Relaxed structures: CsTlCl3

In CsTlCl3, every Cl atom was replaced by F, Br or I. Each began in the structure of CsTlCl3, and the atoms and the lattice relaxed within its symmetry.

CsTlF3 (Fm-3m), unstable to distortion according to a learned potential, relaxed in LDA (VASP):
{"group": "Fm-3m", "cell": {"a": 9.325}, "sites": [["Cs", "8c", 0.25, 0.25, 0.25], ["F", "24e", 0, 0, 0.2314], ["Tl", "4a", 0, 0, 0], ["Tl", "4b", 0, 0, 0.5]]}

CsTlBr3 (Fm-3m), unstable to distortion according to a learned potential, relaxed in LDA (VASP):
{"group": "Fm-3m", "cell": {"a": 11.286}, "sites": [["Br", "24e", 0, 0, 0.2436], ["Cs", "8c", 0.25, 0.25, 0.25], ["Tl", "4a", 0, 0, 0], ["Tl", "4b", 0, 0, 0.5]]}

CsTlBr3 (Fm-3m), held on the lattice of CsTlCl3, relaxed in LDA (VASP):
{"group": "Fm-3m", "cell": {"a": 10.811}, "sites": [["Br", "24e", 0, 0, 0.2501], ["Cs", "8c", 0.25, 0.25, 0.25], ["Tl", "4a", 0, 0, 0], ["Tl", "4b", 0, 0, 0.5]]}
